Relaxed structures: Ca2RuNiGe2

In Ca2RuNiGe2, one Ru atom in 4 was replaced by Fe, Co or Ir. All runs used one cell of 24 atoms, in which the atoms and the lattice relaxed.

Ca2RuNiGe2 (P-4m2), relaxed in PBEsol:
{"group": "P-4m2", "cell": {"a": 4.065, "c": 6.953}, "sites": [["Ca", "2g", 0, 0.5, 0.3258], ["Ge", "2g", 0, 0.5, 0.8047], ["Ni", "1a", 0, 0, 0], ["Ru", "1b", 0.5, 0.5, 0]]}

Fe substituting for Ru in Ca2RuNiGe2 (P-4m2), 1 in 4, spin-polarized, relaxed in r2SCAN:
{"group": "I-4m2", "cell": {"a": 8.282, "c": 13.7}, "sites": [["Ca", "8i", 0, 0.2503, 0.8395], ["Ca", "8i", 0, 0.2516, 0.338], ["Fe", "2a", 0, 0, 0], ["Ge", "8i", 0, 0.2465, 0.0968], ["Ge", "8i", 0, 0.249, 0.5961], ["Ni", "8g", 0.2476, 0.2476, 0.5], ["Ru", "2b", 0, 0, 0.5], ["Ru", "4f", 0, 0.5, 0.0003]]}

Fe substituting for Ru in Ca2RuNiGe2 (P-4m2), 1 in 4, spin-polarized, relaxed in PBEsol:
{"group": "I-4m2", "cell": {"a": 8.153, "c": 13.74}, "sites": [["Ca", "8i", 0, 0.249, 0.8383], ["Ca", "8i", 0, 0.2522, 0.3373], ["Fe", "2a", 0, 0, 0], ["Ge", "8i", 0, 0.2437, 0.0948], ["Ge", "8i", 0, 0.2495, 0.5982], ["Ni", "8g", 0.2485, 0.2485, 0.5], ["Ru", "2b", 0, 0, 0.5], ["Ru", "4f", 0, 0.5, 0.0003]]}

Co substituting for Ru in Ca2RuNiGe2 (P-4m2), 1 in 4, spin-polarized, relaxed in r2SCAN:
{"group": "I-4m2", "cell": {"a": 8.275, "c": 13.657}, "sites": [["Ca", "8i", 0, 0.2487, 0.8403], ["Ca", "8i", 0, 0.2516, 0.3379], ["Co", "2a", 0, 0, 0], ["Ge", "8i", 0, 0.2451, 0.0949], ["Ge", "8i", 0, 0.2493, 0.5968], ["Ni", "8g", 0.2478, 0.2478, 0.5], ["Ru", "2b", 0, 0, 0.5], ["Ru", "4f", 0, 0.5, 0.0008]]}

Co substituting for Ru in Ca2RuNiGe2 (P-4m2), 1 in 4, spin-polarized, relaxed in PBEsol:
{"group": "I-4m2", "cell": {"a": 8.134, "c": 13.774}, "sites": [["Ca", "8i", 0, 0.248, 0.8385], ["Ca", "8i", 0, 0.2521, 0.3369], ["Co", "2a", 0, 0, 0], ["Ge", "8i", 0, 0.244, 0.0946], ["Ge", "8i", 0, 0.2498, 0.5985], ["Ni", "8g", 0.2488, 0.2488, 0.5], ["Ru", "2b", 0, 0, 0.5], ["Ru", "4f", 0, 0.5, 0.0008]]}

Ir substituting for Ru in Ca2RuNiGe2 (P-4m2), 1 in 4, relaxed in r2SCAN:
{"group": "I-4m2", "cell": {"a": 8.174, "c": 14.072}, "sites": [["Ca", "8i", 0, 0.249, 0.3379], ["Ca", "8i", 0, 0.2492, 0.8379], ["Ge", "8i", 0, 0.2511, 0.5964], ["Ge", "8i", 0, 0.2521, 0.0991], ["Ir", "2a", 0, 0, 0], ["Ni", "8g", 0.2483, 0.2483, 0], ["Ru", "2b", 0, 0, 0.5], ["Ru", "4f", 0, 0.5, 0.0009]]}

Ir substituting for Ru in Ca2RuNiGe2 (P-4m2), 1 in 4, relaxed in PBEsol:
{"group": "I-4m2", "cell": {"a": 8.084, "c": 14.09}, "sites": [["Ca", "8i", 0, 0.2486, 0.3367], ["Ca", "8i", 0, 0.2496, 0.8368], ["Ge", "8i", 0, 0.2512, 0.5968], ["Ge", "8i", 0, 0.252, 0.0995], ["Ir", "2a", 0, 0, 0], ["Ni", "8g", 0.2484, 0.2484, 0], ["Ru", "2b", 0, 0, 0.5], ["Ru", "4f", 0, 0.5, 0.001]]}
